Relaxed structures: Ga2ScN3

The amount of Cd in Ga2ScN3 was varied, by putting it in place of one Ga atom (site 1 of 2) in cells of 48 and 12 atoms. In each cell the atoms and the lattice relaxed.

Cd substituting for Ga (site 1 of 2) in Ga2ScN3 (P63mc), 6.25% Cd, relaxed in PBE:
{"group": "P3m1", "cell": {"a": 6.658, "c": 16.13}, "sites": [["Cd", "1a", 0, 0, 0.8327], ["Ga", "1a", 0, 0, 0.4973], ["Ga", "1b", "1/3", "2/3", 0.3362], ["Ga", "1b", "1/3", "2/3", 0.9991], ["Ga", "3d", 0.0004, 0.5002, 0.4954], ["Ga", "3d", 0.3322, 0.1661, 0.3365], ["Ga", "3d", 0.3375, 0.1687, 0], ["Ga", "3d", 0.5001, 0.0001, 0.8358], ["N", "1a", 0, 0, 0.0355], ["N", "1a", 0, 0, 0.3733], ["N", "1a", 0, 0, 0.6959], ["N", "1b", "1/3", "2/3", 0.2146], ["N", "1b", "1/3", "2/3", 0.535], ["N", "1b", "1/3", "2/3", 0.8747], ["N", "3d", 0.0003, 0.5002, 0.714], ["N", "3d", 0.0004, 0.5002, 0.3722], ["N", "3d", 0.0022, 0.5011, 0.039], ["N", "3d", 0.3319, 0.166, 0.2143], ["N", "3d", 0.3357, 0.1678, 0.5326], ["N", "3d", 0.3611, 0.1805, 0.8788], ["Sc", "1a", 0, 0, 0.1698], ["Sc", "1b", "1/3", "2/3", 0.6692], ["Sc", "3d", 0.0003, 0.5002, 0.1718], ["Sc", "3d", 0.337, 0.1685, 0.6653]]}

Cd substituting for Ga (site 1 of 2) in Ga2ScN3 (P63mc), 25% Cd, spin-polarized, relaxed in PBE:
12
Lattice="1.6755 -2.902 0 -3.3509 0 0 0 0 -16.6167" pbc="T T T"
N -1.675 -0.967 -14.865
Cd 0 -1.935 -13.751
N 0 -1.935 -11.56
Sc -1.675 -0.967 -10.888
N -1.675 -0.967 -8.735
Ga 0 -1.935 -8.147
N 0 -1.935 -6.153
Ga -1.675 -0.967 -5.587
N -1.675 -0.967 -3.616
Sc 0 -1.935 -2.946
N 0 -1.935 -0.797
Ga -1.675 -0.967 -0.194
